Trigonal KNaTaNbO6 from first principles

KNaTaNbO6 was derived from Li2TaNbO6 (R3; itself made from LiTaO3 by substitution) by replacing Li by K, then replacing 50% of the K by Na in an ordered pattern.

How was it computed?
We optimised the atoms and lattice with plane-wave PBEsol in GPAW, keeping the symmetry. We then ran the hybrid HSE06@PBE (GPAW) on the result. For comparison we relaxed it with the machine-learned potential MACE-MPA-0+D3(BJ).

Computing times, on virtual CPUs of a shared server
Method | k-points | One run
PBEsol (GPAW) | 6×6×6 | 3.2 min on 2 CPUs
mBJ (VASP) | 6×6×6 | not given
HSE06@PBE (GPAW) | 3×3×3 | 1.9 min on 2 CPUs
MACE-MPA-0+D3(BJ) | n/a | under 1 s on 1 CPU
One run is the wall time to compute the 10-atom cell from scratch, at fixed geometry with those k-points, plus any analysis of its bands, orbitals and charges, which differs between methods.

What does the calculation predict?
Property | Method and value
Band gap (eV) | PBEsol gives 2.16, HSE06@PBE gives 4.04
Formation energy (eV/atom) | PBEsol gives −2.637, MACE-MPA-0+D3(BJ) gives −2.741
Volume per atom (Å³) | PBEsol gives 12.53, MACE-MPA-0+D3(BJ) gives 12.87
Harmonic-mean electron mass (m_e) | PBEsol gives 0.520

In PBEsol the gap is direct; the valence edge is mainly O p; the conduction edge is mainly Nb d and Ta d. In VASP, PBEsol gives a harmonic-mean electron mass of 0.478 m_e. mBJ in the program VASP disagrees on the harmonic-mean electron mass, giving 0.691 m_e.

What is known of its stability?
At 0 K, MACE-MPA-0+D3(BJ) finds it unstable, with imaginary vibration at the zone centre (down to 57i cm⁻¹).

Where are the atoms?
The crystal is trigonal (R3m). Its primitive cell in extended XYZ format, in Å:
10
Lattice="4.5953 0 3.239 4.5953 -2.8051 -1.6195 4.5953 2.8051 -1.6195" pbc="T T T"
Na 10.205 0 0
K 3.451 0 0
O 5.824 1.409 -0.813
O 8.142 0 -1.61
O 8.142 1.394 0.805
O 8.142 -1.394 0.805
O 5.824 -1.409 -0.813
O 5.824 0 1.627
Nb 13.741 0 0
Ta 6.853 0 0